Tetragonal Ti2AgLi from first principles

Ti2AgLi was derived from Ti2AgCu (P4mm; itself made from TiCu by substitution) by replacing Cu by Li.

We optimised the atoms and lattice with plane-wave PBE, keeping the symmetry. For comparison we relaxed it with the machine-learned potential MACE-MPA-0 and r2SCAN+D3(BJ).

Computing times, on virtual CPUs of a shared Intel Xeon (Granite Rapids) server
Method | k-points | One run
PBE | 12×12×6 | 40 s on 1 CPU
r2SCAN+D3(BJ) | 12×12×6 | 76 s on 2 CPUs
MACE-MPA-0 | n/a | under 1 s on 1 CPU
One run is the wall time to compute the 4-atom cell from scratch, at fixed geometry with those k-points, plus any analysis of its bands, orbitals and charges, which differs between methods.

The cell's proportions changed by 47% as it relaxed. The density of states is a broadened average over interpolated bands, and can be 20% or more from the value at the Fermi level itself.

data_Ti2AgLi
_symmetry_space_group_name_H-M 'P4mm'
_symmetry_Int_Tables_number 99
_cell_length_a 2.899
_cell_length_b 2.899
_cell_length_c 8.277
_cell_angle_alpha 90
_cell_angle_beta 90
_cell_angle_gamma 90
loop_
_atom_site_label
_atom_site_fract_x
_atom_site_fract_y
_atom_site_fract_z
Ti1 0 0 0.3785
Ti2 0.5 0.5 0.6042
Li1 0 0 0.8954
Ag1 0.5 0.5 0.122

Property | PBE | MACE-MPA-0 | r2SCAN+D3(BJ)
Formation energy (eV/atom) | −0.032 | −0.038 | −0.001
Volume per atom (Å³) | 17.40 | 17.24 | 16.58
Bulk modulus (GPa) | n/a | 58 | n/a
Density of states within 0.4 eV of E_F (states/eV per atom) | 0.62 | n/a | 0.52

It has no band gap in PBE, and the states at the Fermi level are mainly Ti d.

At 0 K, PBE finds no imaginary vibration at the zone centre.